Relaxed structures: Mn2Pt3Ni3

A uniaxial stress strained Mn2Pt3Ni3 along [100]. Positive strain is tensile. The atoms and the rest of the lattice relaxed, so that the only stress is the imposed one.

Mn2Pt3Ni3 (P4mm), +1% uniaxial strain along [100], spin-polarized, relaxed in PBEsol:
{"group": "Pmm2", "cell": {"a": 3.741, "b": 3.793, "c": 7.208}, "sites": [["Mn", "1a", 0, 0, 0.517], ["Mn", "1a", 0, 0, 0.9829], ["Ni", "1b", 0, 0.5, 0.7391], ["Ni", "1c", 0.5, 0, 0.74], ["Ni", "1d", 0.5, 0.5, 0.516], ["Pt", "1b", 0, 0.5, 0.2622], ["Pt", "1c", 0.5, 0, 0.2614], ["Pt", "1d", 0.5, 0.5, 0.9813]]}

Mn2Pt3Ni3 (P4mm), +2% uniaxial strain along [100], spin-polarized, relaxed in PBEsol:
{"group": "Pmm2", "cell": {"a": 3.729, "b": 3.83, "c": 7.18}, "sites": [["Mn", "1a", 0, 0, 0.5171], ["Mn", "1a", 0, 0, 0.9828], ["Ni", "1b", 0, 0.5, 0.7387], ["Ni", "1c", 0.5, 0, 0.7403], ["Ni", "1d", 0.5, 0.5, 0.5162], ["Pt", "1b", 0, 0.5, 0.2626], ["Pt", "1c", 0.5, 0, 0.2611], ["Pt", "1d", 0.5, 0.5, 0.9812]]}

Mn2Pt3Ni3 (P4mm), +3% uniaxial strain along [100], spin-polarized, relaxed in PBEsol:
{"group": "Pmm2", "cell": {"a": 3.718, "b": 3.868, "c": 7.15}, "sites": [["Mn", "1a", 0, 0, 0.5172], ["Mn", "1a", 0, 0, 0.9828], ["Ni", "1b", 0, 0.5, 0.7382], ["Ni", "1c", 0.5, 0, 0.7406], ["Ni", "1d", 0.5, 0.5, 0.5164], ["Pt", "1b", 0, 0.5, 0.263], ["Pt", "1c", 0.5, 0, 0.2608], ["Pt", "1d", 0.5, 0.5, 0.981]]}

Mn2Pt3Ni3 (P4mm), +3% uniaxial strain along [100], other dimensions held, spin-polarized, relaxed in PBEsol:
{"group": "Pmm2", "cell": {"a": 3.755, "b": 3.868, "c": 7.236}, "sites": [["Mn", "1a", 0, 0, 0.5164], ["Mn", "1a", 0, 0, 0.9836], ["Ni", "1b", 0, 0.5, 0.7389], ["Ni", "1c", 0.5, 0, 0.7407], ["Ni", "1d", 0.5, 0.5, 0.5156], ["Pt", "1b", 0, 0.5, 0.2624], ["Pt", "1c", 0.5, 0, 0.2609], ["Pt", "1d", 0.5, 0.5, 0.9814]]}
